Trigonal Au2Mg3 from first principles

This crystal was built from Au2Ag3 (R-3m) by replacing Ag by Mg.

Method
The geometry is from r2SCAN (our DFT code, 500 eV cutoff) under symmetry constraints. Values from PBEsol (our DFT code), the machine-learned potential PET-MAD-S 1.6 and MS0 (VASP) follow a separate relaxation.

Computing times, on virtual CPUs of a shared AMD EPYC server
Method | k-points | One run
r2SCAN (our DFT code) | 15×15×15 | 2.5 min on 1 CPU
PBEsol (our DFT code) | 15×15×15 | 87 s on 1 CPU
MS0 (VASP) | 15×15×15 | not given
PET-MAD-S 1.6 | n/a | under 1 s on 1 CPU
One run is the wall time to compute the 5-atom cell from scratch, at fixed geometry with those k-points, plus any analysis of its bands, orbitals and charges, which differs between methods.

A machine-learned potential finds that this structure, once disturbed, distorts and gains at least 192 meV per atom. MS0 is the first meta-GGA “made simple”. The density of states is a broadened average over interpolated bands, and can be 20% or more from the value at the Fermi level itself.

Structure
The crystal is trigonal (R-3m). Its primitive cell in extended XYZ format, in Å:
5
Lattice="-3.2706 0 0 1.6353 -2.8324 0 1.6353 0.9441 10.7813" pbc="T T T"
Mg 0 0 0
Mg 0 0 6.706
Mg 0 -1.888 4.075
Au -1.635 -0.944 2.053
Au 1.635 -0.944 8.728

Stability
At 0 K, r2SCAN finds no imaginary vibration at the zone centre, though PBEsol finds almost no stiffness against one strain.

Properties
Method | Formation energy (eV/atom) | Volume per atom (Å³) | Density of states at E_F (states/eV per atom) | Highest phonon at Γ (cm⁻¹)
r2SCAN | −0.282 | 19.97 | 0.35 | 254
PBEsol | −0.272 | 19.37 | 0.40 | 257
PET-MAD-S 1.6 | −0.294 | 19.62 | n/a | 266
MS0 | −0.329 | 19.45 | 0.38 | n/a

It has no band gap in r2SCAN, and the states at the Fermi level are mainly Mg p and Mg s. Local-orbital optB88-vdW in the program CP2K has no result, as it failed a test of convergence. The force field EAM has no result, as it relaxes the crystal to another structure.